Trigonal NaFeVF6 from first principles

The starting structure is that of LiMnTiF6 (P321), with Mn replaced by Fe, Ti replaced by V, and Li replaced by Na.

Method
VASP relaxed the atoms and the lattice in PBE+U, with PBE PAW potentials (F, Na_pv, V_pv, Fe_pv), a 520 eV cutoff, Gaussian smearing of 0.05 eV, U = 3.25 eV on V d, U = 5.3 eV on Fe d and 3×3×5 k-points along the computed cell's own vectors. r2SCAN was run once at that geometry, with no U, from the same starting spins. The spins are collinear and spin–orbit coupling is left out, so no moment has an orbital part. An atom's moment is the part within a sphere round it, so the atoms' moments needn't add up to the cell's. In a test, such moments on V to Ni lay typically 0.2 to 0.4 μB from measured ordered moments. In a test, a search of spin orders like the one below ended with antiparallel spins for three in four known antiferromagnets, and with parallel ones for seven in eight ferromagnets.

Computing times, on virtual CPUs of a shared server
Method | k-points | Work | Runs | Total CPU time
PBE+U (VASP) | 3×3×5 | 1 cell of 27 atoms, relaxed | 7 | 33 h
r2SCAN (VASP) | 3×3×5 | 1 cell of 27 atoms, fixed geometry | 1 | 29 h
A total includes any relaxation, mostly from another method's geometry, and further runs for band edges, spin states, other properties or references, whose cells and meshes can differ.

The PBE+U formation energy is against the pure elements, each relaxed by the same method but with no U on V or Fe. It includes the fitted corrections of Wang et al. (2021) that the Materials Project uses: −0.462 eV for each F, −1.700 eV for each V and −2.256 eV for each Fe. In a test on known compounds, such values lay typically 0.05 eV per atom from measured enthalpies, and over 0.18 in one case of ten. It doesn't show whether the crystal is stable against other compounds.

Results
Property | Method and value
Net spin moment of the 27-atom cell | PBE+U gives 18.00 μB, r2SCAN gives 18.33 μB
Formation energy | PBE+U gives −2.959 eV/atom
Volume | PBE+U gives 12.75 Å³ per atom

In PBE+U the state given has parallel spins, and a gap at the computed k-points. Its spins started with sizes of 3 μB on V and 5 μB on Fe. The crystal was first relaxed from a start with parallel spins, and one other pattern of signs was then tried at that geometry. The first state is the one given. The other had antiparallel spins that don't cancel, with a net moment of 6.00 μB for this cell, and lay 750 meV per atom of Fe or V above it. An order that wasn't tried may lie lower. The relaxation kept the symmetry of the atoms and their starting spins. Any distortions of under 0.02 Å were then averaged out.

Structure
The crystal is trigonal (P321). Its 27-atom cell in extended XYZ format, in Å:
27
Lattice="9.2417 0 0 -4.6208 8.0035 0 0 0 4.6558" pbc="T T T"
F 1.656 0.986 1.161
F 6.335 1.719 3.424
F 4.586 4.627 3.424
F 2.942 1.658 3.424
F 1.714 6.285 1.232
F -0.035 3.377 1.232
F 4.646 6.076 1.161
F -2.965 7.018 3.495
F 7.56 0.942 1.161
F 0.025 1.927 3.495
F 1.79 4.516 3.455
F 2.939 7.062 3.495
F 3.016 3.808 1.2
F -0.185 7.296 3.455
F -1.605 4.195 3.455
F 6.411 3.488 1.2
F 4.436 0.708 1.2
F -1.679 6.346 1.232
Na 0 0 0
Na 0 5.336 2.343
Na 4.621 2.668 2.313
V 2.928 0 2.328
V 3.157 5.468 2.328
V -1.464 2.535 2.328
Fe 5.998 0 0
Fe 1.622 2.81 0
Fe -2.999 5.194 0

Spin moments in μB, in the same order of atoms:
PBE+U: 0.02 0.02 0.02 0.02 0.02 0.02 0.02 0.02 0.02 0.02 0.02 0.02 0.02 0.02 0.02 0.02 0.02 0.02 0.00 0.00 0.00 1.92 1.92 1.92 3.80 3.80 3.80
r2SCAN: 0.03 0.04 0.04 0.04 0.04 0.04 0.03 0.03 0.03 0.03 0.03 0.03 0.03 0.03 0.03 0.03 0.03 0.04 0.00 0.00 0.00 1.93 1.93 1.93 3.77 3.77 3.77